Crystal record: Hf2ZrN2 (P2/m)

The starting structure is that of Hf3N2 (R-3m), with 1/3 of the Hf replaced by Zr in one ordered arrangement.

How was it computed?
The geometry is from PBEsol (GPAW, 850 eV cutoff) under symmetry constraints. Single-point runs followed with LAK (VASP). Values from the machine-learned potential PET-MAD-S 1.6 follow a separate relaxation.

Computing times, on virtual CPUs of a shared server
Method | k-points | One run
PBEsol (GPAW) | 6×10×4 | 3.9 min on 8 CPUs
LAK (VASP) | 6×10×4 | not given
PET-MAD-S 1.6 | n/a | under 1 s on 1 CPU
One run is the wall time to compute the 10-atom cell from scratch, at fixed geometry with those k-points, plus any analysis of its bands, orbitals and charges, which differs between methods.

The density of states is a broadened average over interpolated bands, and can be 20% or more from the value at the Fermi level itself. The k-mesh alone can make changes of about 3% in the density of states, so its trend here is hardly resolved.

What does the calculation predict?
Formation energy (eV/atom): PBEsol gives −1.581, PET-MAD-S 1.6 gives −1.574
Volume per atom (Å³): PBEsol gives 13.82, PET-MAD-S 1.6 gives 14.11
Bulk modulus (GPa): PET-MAD-S 1.6 gives 174
Density of states within 0.4 eV of E_F (states/eV per atom): PBEsol gives 0.43, LAK gives 0.32

It has no band gap in PBEsol, and the states at the Fermi level are mainly Hf d and Zr d.

What is known of its stability?
At 0 K, PET-MAD-S 1.6 finds no imaginary vibration in a supercell of 80 atoms.

Where are the atoms?
Monoclinic, P2/m (No. 10), with a = 5.556 Å, b = 3.208 Å, c = 7.973 Å, β = 103.4°
N 2m (0.387, 0, 0.165), 2n (0.110, 1/2, 0.835)
Zr 2m (0.222, 0, 0.663)
Hf 1a (0, 0, 0), 2n (0.278, 1/2, 1/3), 1e (1/2, 1/2, 0)